Computed properties of Au3Li4 (Immm)

Au3Li4 was modelled from Au3Ag4 (Immm) by replacing Ag by Li.

Method
Structure relaxed by r2SCAN in the program VASP. Relaxed separately: PBEsol (VASP) and the machine-learned potential PET-OMat-S.

Computing times, on virtual CPUs of a shared Intel Xeon server
Method | k-points | One run
r2SCAN (VASP) | 14×14×14 | 4.2 min on 8 CPUs
PBEsol (VASP) | 14×14×14 | 2.8 min on 4 CPUs
PET-OMat-S | n/a | under 1 s on 1 CPU
One run is the wall time to compute the 7-atom cell from scratch, at fixed geometry with those k-points, plus any analysis of its bands, orbitals and charges, which differs between methods.

The density of states is a broadened average over interpolated bands, and can be 20% or more from the value at the Fermi level itself.

Structure
Orthorhombic, Immm (No. 71), with a = 2.805 Å, b = 3.692 Å, c = 20.076 Å
Li 4i (0, 0, 0.2871), 4i (0, 0, 0.4279)
Au 2a (0, 0, 0), 4i (0, 0, 0.1484)

Stability
At 0 K, PET-OMat-S finds no imaginary vibration in a supercell of 56 atoms.

Properties
Formation energy (eV/atom): r2SCAN gives −0.537, PBEsol gives −0.491, PET-OMat-S gives −0.538
Volume per atom (Å³): r2SCAN gives 14.85, PBEsol gives 14.63, PET-OMat-S gives 15.32
Bulk modulus (GPa): PET-OMat-S gives 52
Density of states at E_F (states/eV per atom): r2SCAN gives 0.26, PBEsol gives 0.27

It has no band gap in r2SCAN, and the states at the Fermi level are mainly Au p and Au d.